Relaxed structures: MnFe2PdNi2

Films of MnFe2PdNi2 with (110) faces were cut to different thicknesses. Each has the bulk's composition, and bare surfaces. Indices refer to the conventional cell of the ordered crystal (P4/mmm). The in-plane lattice was held at the bulk's, and all atoms relaxed.

MnFe2PdNi2 (P4/mmm), spin-polarized, relaxed in PBEsol:
{"group": "P4/mmm", "cell": {"a": 2.608, "c": 10.494}, "sites": [["Fe", "2g", 0, 0, 0.3189], ["Mn", "1a", 0, 0, 0], ["Ni", "2h", 0.5, 0.5, 0.1615], ["Pd", "1d", 0.5, 0.5, 0.5]]}

MnFe2PdNi2 (P4/mmm), spin-polarized, relaxed in r2SCAN+rVV10:
{"group": "P4/mmm", "cell": {"a": 2.672, "c": 10.317}, "sites": [["Fe", "2g", 0, 0, 0.3176], ["Mn", "1a", 0, 0, 0], ["Ni", "2h", 0.5, 0.5, 0.159], ["Pd", "1d", 0.5, 0.5, 0.5]]}

The (110) surface of MnFe2PdNi2 (P4/mmm), 3.7 Å film, spin-polarized, relaxed in r2SCAN:
12
Lattice="10.3267 0 0 0 3.7999 0 0 0 14.8444" pbc="T T F"
Mn 0 1.9 6.36
Pd 5.163 0 6.481
Fe 3.244 1.9 6.458
Fe 7.083 1.9 6.458
Ni 1.723 0 6.624
Ni 8.604 0 6.624
Ni 1.723 1.9 8.22
Ni 8.604 1.9 8.22
Fe 3.244 0 8.386
Fe 7.083 0 8.386
Pd 5.163 1.9 8.364
Mn 0 0 8.484

The (110) surface of MnFe2PdNi2 (P4/mmm), 3.7 Å film, spin-polarized, relaxed in PBEsol:
12
Lattice="10.494 0 0 0 3.6889 0 0 0 14.8444" pbc="T T F"
Mn 0 1.844 6.381
Pd 5.247 0 6.468
Ni 1.639 0 6.619
Ni 8.855 0 6.619
Fe 3.324 1.844 6.605
Fe 7.17 1.844 6.605
Fe 3.324 0 8.239
Fe 7.17 0 8.239
Ni 1.639 1.844 8.225
Ni 8.855 1.844 8.225
Pd 5.247 1.844 8.376
Mn 0 0 8.464

The (110) surface of MnFe2PdNi2 (P4/mmm), 3.7 Å film, spin-polarized, relaxed in r2SCAN+rVV10:
12
Lattice="10.3064 0 0 0 3.7813 0 0 0 14.8444" pbc="T T F"
Mn 0 1.891 6.358
Pd 5.153 0 6.481
Fe 3.24 1.891 6.453
Fe 7.066 1.891 6.453
Ni 1.72 0 6.625
Ni 8.587 0 6.625
Ni 1.72 1.891 8.22
Ni 8.587 1.891 8.22
Fe 3.24 0 8.391
Fe 7.066 0 8.391
Pd 5.153 1.891 8.364
Mn 0 0 8.487

The (110) surface of MnFe2PdNi2 (P4/mmm), 5.5 Å film, spin-polarized, relaxed in r2SCAN:
18
Lattice="10.3267 0 0 0 3.7999 0 0 0 16.6888" pbc="T T F"
Mn 0 1.9 6.207
Pd 5.163 0 6.4
Ni 1.68 0 6.586
Ni 8.647 0 6.586
Fe 3.145 1.9 6.598
Fe 7.182 1.9 6.598
Mn 0 0 8.344
Fe 3.326 0 8.344
Fe 7.001 0 8.344
Ni 1.525 1.9 8.344
Pd 5.163 1.9 8.344
Ni 8.802 1.9 8.344
Ni 1.68 0 10.103
Ni 8.647 0 10.103
Fe 3.145 1.9 10.091
Fe 7.182 1.9 10.091
Pd 5.163 0 10.289
Mn 0 1.9 10.482

The (110) surface of MnFe2PdNi2 (P4/mmm), 5.5 Å film, spin-polarized, relaxed in PBEsol:
18
Lattice="10.494 0 0 0 3.6889 0 0 0 16.6888" pbc="T T F"
Mn 0 1.844 6.274
Pd 5.247 0 6.414
Ni 1.694 0 6.636
Ni 8.8 0 6.636
Fe 3.251 1.844 6.646
Fe 7.243 1.844 6.646
Mn 0 0 8.344
Fe 3.384 0 8.344
Fe 7.11 0 8.344
Ni 1.547 1.844 8.344
Pd 5.247 1.844 8.344
Ni 8.947 1.844 8.344
Fe 3.251 1.844 10.043
Fe 7.243 1.844 10.043
Ni 1.694 0 10.052
Ni 8.8 0 10.052
Pd 5.247 0 10.275
Mn 0 1.844 10.415

The (110) surface of MnFe2PdNi2 (P4/mmm), 5.5 Å film, spin-polarized, relaxed in r2SCAN+rVV10:
18
Lattice="10.3064 0 0 0 3.7813 0 0 0 16.6888" pbc="T T F"
Mn 0 1.891 6.21
Pd 5.153 0 6.402
Ni 1.677 0 6.589
Ni 8.63 0 6.589
Fe 3.145 1.891 6.597
Fe 7.161 1.891 6.597
Mn 0 0 8.344
Fe 3.32 0 8.344
Fe 6.987 0 8.344
Ni 1.525 1.891 8.344
Pd 5.153 1.891 8.344
Ni 8.781 1.891 8.344
Ni 1.677 0 10.1
Ni 8.63 0 10.1
Fe 3.145 1.891 10.092
Fe 7.161 1.891 10.092
Pd 5.153 0 10.287
Mn 0 1.891 10.479

The (110) surface of MnFe2PdNi2 (P4/mmm), 7.4 Å film, spin-polarized, relaxed in r2SCAN:
24
Lattice="10.3267 0 0 0 3.7999 0 0 0 18.5333" pbc="T T F"
Mn 0 1.9 6.163
Pd 5.163 0 6.395
Fe 3.158 1.9 6.538
Fe 7.169 1.9 6.538
Ni 1.723 0 6.551
Ni 8.604 0 6.551
Mn 0 0 8.238
Ni 1.557 1.9 8.319
Pd 5.163 1.9 8.276
Ni 8.77 1.9 8.319
Fe 3.273 0 8.378
Fe 7.053 0 8.378
Ni 1.557 0 10.214
Ni 8.77 0 10.214
Fe 3.273 1.9 10.155
Fe 7.053 1.9 10.155
Pd 5.163 0 10.257
Mn 0 1.9 10.295
Fe 3.158 0 11.995
Fe 7.169 0 11.995
Ni 1.723 1.9 11.982
Ni 8.604 1.9 11.982
Pd 5.163 1.9 12.138
Mn 0 0 12.371

The (110) surface of MnFe2PdNi2 (P4/mmm), 7.4 Å film, spin-polarized, relaxed in PBEsol:
24
Lattice="10.494 0 0 0 3.6889 0 0 0 18.5333" pbc="T T F"
Mn 0 1.844 6.284
Pd 5.247 0 6.402
Ni 1.708 0 6.638
Ni 8.786 0 6.638
Fe 3.263 1.844 6.65
Fe 7.231 1.844 6.65
Mn 0 0 8.281
Pd 5.247 1.844 8.295
Fe 3.358 0 8.376
Fe 7.136 0 8.376
Ni 1.614 1.844 8.37
Ni 8.88 1.844 8.37
Ni 1.614 0 10.163
Pd 5.247 0 10.239
Ni 8.88 0 10.163
Fe 3.358 1.844 10.157
Fe 7.136 1.844 10.157
Mn 0 1.844 10.252
Fe 3.263 0 11.883
Fe 7.231 0 11.883
Ni 1.708 1.844 11.895
Ni 8.786 1.844 11.895
Pd 5.247 1.844 12.131
Mn 0 0 12.249

The (110) surface of MnFe2PdNi2 (P4/mmm), 7.4 Å film, spin-polarized, relaxed in r2SCAN+rVV10:
24
Lattice="10.3064 0 0 0 3.7813 0 0 0 18.5333" pbc="T T F"
Mn 0 1.891 6.168
Pd 5.153 0 6.4
Fe 3.157 1.891 6.54
Fe 7.15 1.891 6.54
Ni 1.719 0 6.558
Ni 8.588 0 6.558
Mn 0 0 8.242
Ni 1.555 1.891 8.323
Pd 5.153 1.891 8.28
Ni 8.751 1.891 8.323
Fe 3.268 0 8.38
Fe 7.038 0 8.38
Ni 1.555 0 10.211
Ni 8.751 0 10.211
Fe 3.268 1.891 10.153
Fe 7.038 1.891 10.153
Pd 5.153 0 10.253
Mn 0 1.891 10.292
Fe 3.157 0 11.993
Fe 7.15 0 11.993
Ni 1.719 1.891 11.975
Ni 8.588 1.891 11.975
Pd 5.153 1.891 12.134
Mn 0 0 12.365
